Relaxed structures: In5P3AsSb

Films of In5P3AsSb with (11-20) faces were cut to different thicknesses. Each has the bulk's composition, and bare surfaces. Indices refer to the conventional cell of the ordered crystal (R3m). The in-plane lattice was held at the bulk's, and all atoms relaxed.

The (11-20) surface of In5P3AsSb (R3m), 4.3 Å film, relaxed in PBE (VASP):
20
Lattice="17.9601 -0.0001 0 -1.0472 7.4384 0 0 0 15.1684" pbc="T T F"
Sb 4.376 1.755 5.921
As 0.107 6.012 6.173
P 11.806 0.239 6.39
P 14.938 3.08 6.383
P 7.623 4.825 6.387
In 6.813 2.538 7.197
In 2.429 6.808 7.214
In 14.093 0.864 7.315
In 17.219 3.757 7.307
In 9.913 5.455 7.301
In 17.743 0.038 7.862
In 10.437 1.736 7.868
In 13.569 4.583 7.854
In 2.952 3.089 7.954
In 6.289 6.257 7.971
P 8.146 1.106 8.782
P 11.282 3.958 8.779
P 14.415 6.799 8.786
As 0.631 2.292 8.995
Sb 3.852 5.474 9.248

The (11-20) surface of In5P3AsSb (R3m), 6.5 Å film, relaxed in PBE (VASP):
30
Lattice="17.9601 -0.0001 0 -1.0472 7.4384 0 0 0 17.3369" pbc="T T F"
Sb 4.254 1.98 5.988
As -0.202 6.31 6.215
P 11.648 0.381 6.371
P 14.711 3.295 6.373
P 7.577 4.877 6.363
In 2.351 6.82 6.721
In 14.073 0.892 6.946
In 6.93 2.453 6.888
In 17.149 3.82 6.888
In 9.995 5.408 6.938
P 8.182 1.016 8.668
In 10.782 1.355 8.668
As 0.603 2.385 8.668
In 3.318 2.647 8.668
P 11.274 3.951 8.668
In 13.864 4.28 8.668
Sb 3.89 5.439 8.668
In 6.75 5.836 8.668
P 14.329 6.878 8.668
In 16.938 7.176 8.668
In 14.073 0.892 10.391
In 6.93 2.453 10.449
In 17.149 3.82 10.449
In 9.995 5.408 10.399
In 2.351 6.82 10.616
P 11.648 0.381 10.966
P 14.711 3.295 10.964
P 7.577 4.877 10.974
As -0.202 6.31 11.121
Sb 4.254 1.98 11.349

The (11-20) surface of In5P3AsSb (R3m), 8.7 Å film, relaxed in PBE (VASP):
40
Lattice="17.9601 -0.0001 0 -1.0472 7.4384 0 0 0 19.5053" pbc="T T F"
Sb 4.306 1.955 5.805
As -0.2 6.296 6.156
P 11.672 0.36 6.406
P 14.677 3.285 6.4
P 7.581 4.885 6.404
In 2.32 6.9 6.776
In 6.863 2.496 7.009
In 17.083 3.87 7.005
In 14.051 0.915 7.126
In 9.958 5.441 7.123
In 3.185 2.795 8.321
In 16.899 7.266 8.511
In 10.71 1.428 8.557
In 13.798 4.343 8.589
In 6.643 5.931 8.572
P 8.136 1.077 8.734
As 0.542 2.447 8.718
Sb 3.809 5.521 8.735
P 11.228 3.988 8.786
P 14.325 6.906 8.763
P 11.752 0.269 10.719
P 14.849 3.187 10.743
Sb 4.332 1.802 10.77
P 7.613 4.796 10.772
As 0.018 6.166 10.787
In 14.322 0.623 10.916
In 7.167 2.211 10.933
In 10.187 5.148 10.948
In 17.422 3.547 10.994
In 2.661 6.514 11.185
In 10.481 1.722 12.382
In 13.527 4.634 12.379
In 17.606 0.151 12.5
In 6.34 6.216 12.496
In 2.843 3.18 12.729
P 8.104 1.166 13.101
P 11.149 4.079 13.1
P 14.154 7.004 13.105
As 0.323 2.577 13.349
Sb 3.782 5.674 13.7
